Relaxed structures: Ga2AlN3

The Al and Ga atoms of Ga2AlN3 were arranged in different patterns on the sites that they share. All patterns used one cell of 12 atoms with 6 of these sites, and the atoms and the lattice relaxed.

Ga2AlN3 (Cm), Cm order with 44% unlike pairs, relaxed in r2SCAN (VASP):
{"group": "Cm", "cell": {"a": 11.629, "b": 3.16, "c": 7.498, "beta": 105.07}, "sites": [["Al", "2a", 0.0562, 0, 0.6125], ["Al", "2a", 0.2217, 0.5, 0.9431], ["Ga", "2a", 0.1127, 0, 0.2214], ["Ga", "2a", 0.2771, 0.5, 0.5566], ["Ga", "2a", 0.3893, 0, 0.2774], ["Ga", "2a", 0.4452, 0, 0.8866], ["N", "2a", 0.0157, 0.5, 0.1507], ["N", "2a", 0.0737, 0.5, 0.7592], ["N", "2a", 0.1785, 0, 0.4873], ["N", "2a", 0.2371, 0, 0.0883], ["N", "2a", 0.3459, 0.5, 0.8219], ["N", "2a", 0.4069, 0.5, 0.4349]]}

Ga2AlN3 (Cm), Cm order with 44% unlike pairs, relaxed in PBEsol (VASP):
{"group": "Cm", "cell": {"a": 11.62, "b": 3.158, "c": 7.494, "beta": 105.08}, "sites": [["Al", "2a", 0.056, 0, 0.6125], ["Al", "2a", 0.2218, 0.5, 0.9434], ["Ga", "2a", 0.1127, 0, 0.2215], ["Ga", "2a", 0.2772, 0.5, 0.5562], ["Ga", "2a", 0.3894, 0, 0.2774], ["Ga", "2a", 0.4451, 0, 0.8868], ["N", "2a", 0.0158, 0.5, 0.1507], ["N", "2a", 0.0733, 0.5, 0.7597], ["N", "2a", 0.1788, 0, 0.4871], ["N", "2a", 0.2372, 0, 0.0894], ["N", "2a", 0.3462, 0.5, 0.8214], ["N", "2a", 0.4065, 0.5, 0.434]]}

Ga2AlN3 (Cm), Cm order with 44% unlike pairs, relaxed in LDA (CP2K):
{"group": "Cm", "cell": {"a": 11.563, "b": 3.138, "c": 7.452, "beta": 105.19}, "sites": [["Al", "2a", 0.0562, 0, 0.6125], ["Al", "2a", 0.2217, 0.5, 0.943], ["Ga", "2a", 0.1129, 0, 0.2213], ["Ga", "2a", 0.2772, 0.5, 0.5565], ["Ga", "2a", 0.3895, 0, 0.2774], ["Ga", "2a", 0.4453, 0, 0.8865], ["N", "2a", 0.0157, 0.5, 0.1507], ["N", "2a", 0.0735, 0.5, 0.7593], ["N", "2a", 0.1783, 0, 0.4875], ["N", "2a", 0.237, 0, 0.0884], ["N", "2a", 0.3458, 0.5, 0.822], ["N", "2a", 0.4067, 0.5, 0.4349]]}

Ga2AlN3 (Cm), Cm order with 50% unlike pairs, relaxed in r2SCAN (VASP):
{"group": "Cm", "cell": {"a": 11.627, "b": 3.16, "c": 7.496, "beta": 105.1}, "sites": [["Al", "2a", 0.0538, 0, 0.6115], ["Al", "2a", 0.1085, 0, 0.225], ["Ga", "2a", 0.2192, 0.5, 0.9466], ["Ga", "2a", 0.2741, 0.5, 0.5551], ["Ga", "2a", 0.388, 0, 0.2793], ["Ga", "2a", 0.4445, 0, 0.8895], ["N", "2a", 0.0177, 0.5, 0.1555], ["N", "2a", 0.0684, 0.5, 0.7553], ["N", "2a", 0.1744, 0, 0.4831], ["N", "2a", 0.2319, 0, 0.1022], ["N", "2a", 0.3462, 0.5, 0.8206], ["N", "2a", 0.4048, 0.5, 0.4353]]}

Ga2AlN3 (Cm), Cm order with 50% unlike pairs, relaxed in PBEsol (VASP):
{"group": "Cm", "cell": {"a": 11.618, "b": 3.159, "c": 7.493, "beta": 105.12}, "sites": [["Al", "2a", 0.0538, 0, 0.6119], ["Al", "2a", 0.1085, 0, 0.2248], ["Ga", "2a", 0.2194, 0.5, 0.9465], ["Ga", "2a", 0.2743, 0.5, 0.5552], ["Ga", "2a", 0.3879, 0, 0.2792], ["Ga", "2a", 0.4443, 0, 0.8895], ["N", "2a", 0.0171, 0.5, 0.1551], ["N", "2a", 0.0684, 0.5, 0.7565], ["N", "2a", 0.1751, 0, 0.4836], ["N", "2a", 0.2324, 0, 0.1016], ["N", "2a", 0.3462, 0.5, 0.8204], ["N", "2a", 0.4044, 0.5, 0.4347]]}

Ga2AlN3 (Cm), Cm order with 50% unlike pairs, relaxed in LDA (CP2K):
{"group": "Cm", "cell": {"a": 11.561, "b": 3.138, "c": 7.45, "beta": 105.23}, "sites": [["Al", "2a", 0.0538, 0, 0.6114], ["Al", "2a", 0.1087, 0, 0.225], ["Ga", "2a", 0.2193, 0.5, 0.9465], ["Ga", "2a", 0.274, 0.5, 0.5549], ["Ga", "2a", 0.3883, 0, 0.2793], ["Ga", "2a", 0.4447, 0, 0.8893], ["N", "2a", 0.0177, 0.5, 0.1555], ["N", "2a", 0.0683, 0.5, 0.7553], ["N", "2a", 0.1743, 0, 0.4832], ["N", "2a", 0.232, 0, 0.1023], ["N", "2a", 0.346, 0.5, 0.8206], ["N", "2a", 0.4046, 0.5, 0.4355]]}

Ga2AlN3 (Cm), Cm order with 39% unlike pairs, relaxed in r2SCAN (VASP):
{"group": "Cm", "cell": {"a": 11.619, "b": 3.16, "c": 7.501, "beta": 105.07}, "sites": [["Al", "2a", 0.0536, 0, 0.6117], ["Al", "2a", 0.2745, 0.5, 0.5572], ["Ga", "2a", 0.1097, 0, 0.2262], ["Ga", "2a", 0.2204, 0.5, 0.9429], ["Ga", "2a", 0.3868, 0, 0.2827], ["Ga", "2a", 0.4431, 0, 0.8868], ["N", "2a", 0.0122, 0.5, 0.1528], ["N", "2a", 0.0685, 0.5, 0.7552], ["N", "2a", 0.181, 0, 0.4932], ["N", "2a", 0.235, 0, 0.0974], ["N", "2a", 0.3453, 0.5, 0.8131], ["N", "2a", 0.4017, 0.5, 0.4397]]}

Ga2AlN3 (Cm), Cm order with 39% unlike pairs, relaxed in PBEsol (VASP):
{"group": "Cm", "cell": {"a": 11.617, "b": 3.159, "c": 7.492, "beta": 105.09}, "sites": [["Al", "2a", 0.0535, 0, 0.6118], ["Al", "2a", 0.2744, 0.5, 0.557], ["Ga", "2a", 0.1096, 0, 0.2257], ["Ga", "2a", 0.2205, 0.5, 0.9433], ["Ga", "2a", 0.3869, 0, 0.2822], ["Ga", "2a", 0.4432, 0, 0.8871], ["N", "2a", 0.0123, 0.5, 0.1529], ["N", "2a", 0.0686, 0.5, 0.7564], ["N", "2a", 0.1807, 0, 0.4924], ["N", "2a", 0.2351, 0, 0.0975], ["N", "2a", 0.3455, 0.5, 0.8141], ["N", "2a", 0.4015, 0.5, 0.4386]]}

Ga2AlN3 (Cm), Cm order with 39% unlike pairs, relaxed in LDA (CP2K):
{"group": "Cm", "cell": {"a": 11.559, "b": 3.138, "c": 7.451, "beta": 105.19}, "sites": [["Al", "2a", 0.0537, 0, 0.6115], ["Al", "2a", 0.2744, 0.5, 0.5572], ["Ga", "2a", 0.1098, 0, 0.2262], ["Ga", "2a", 0.2205, 0.5, 0.9427], ["Ga", "2a", 0.387, 0, 0.2828], ["Ga", "2a", 0.4432, 0, 0.8864], ["N", "2a", 0.012, 0.5, 0.1528], ["N", "2a", 0.0684, 0.5, 0.7552], ["N", "2a", 0.1809, 0, 0.4934], ["N", "2a", 0.2349, 0, 0.0975], ["N", "2a", 0.3452, 0.5, 0.8133], ["N", "2a", 0.4015, 0.5, 0.4398]]}
